LuPtCu4 (F-43m)

The starting structure is that of ErPdCu4 (F-43m), with Pd replaced by Pt and Er replaced by Lu.

We optimised the atoms and lattice with plane-wave LDA in VASP, keeping the symmetry. For comparison we relaxed it with the machine-learned potential PET-OMat-S and PBE (GPAW).

Computing times, on virtual CPUs of a shared server
Method | k-points | One run
LDA (VASP) | 10×10×10 | not given
PBE (GPAW) | 10×10×10 | 1.6 min on 2 CPUs
r2SCAN (GPAW) | 10×10×10 | 2.4 min on 6 CPUs
PET-OMat-S | n/a | under 1 s on 1 CPU
One run is the wall time to compute the 6-atom cell from scratch, at fixed geometry with those k-points, plus any analysis of its bands, orbitals and charges, which differs between methods.

The density of states is a broadened average over interpolated bands, and can be 20% or more from the value at the Fermi level itself.

The crystal is cubic (F-43m). Its primitive cell in JSON:
{"lattice_angstrom": [[0.0, 3.4087, 3.4087], [3.4087, 0.0, 3.4087], [3.4087, 3.4087, 0.0]], "species": ["Cu", "Cu", "Cu", "Cu", "Lu", "Pt"], "fractional": [[0.6244, 0.1268, 0.6244], [0.6244, 0.6244, 0.1268], [0.6244, 0.6244, 0.6244], [0.1268, 0.6244, 0.6244], [0.0, 0.0, 0.0], [0.25, 0.25, 0.25]]}

Property | Method and value
Formation energy (eV/atom) | LDA gives −0.452, PET-OMat-S gives −0.424, PBE gives −0.399
Volume per atom (Å³) | LDA gives 13.20, PET-OMat-S gives 14.18, PBE gives 14.49
Bulk modulus (GPa) | PET-OMat-S gives 136
Density of states at E_F (states/eV per atom) | LDA gives 0.59, PBE gives 0.64
Highest phonon at Γ (cm⁻¹) | PET-OMat-S gives 309

It has no band gap in LDA.

At 0 K, local-orbital PBEsol in the program SIESTA finds no imaginary vibration at the zone centre.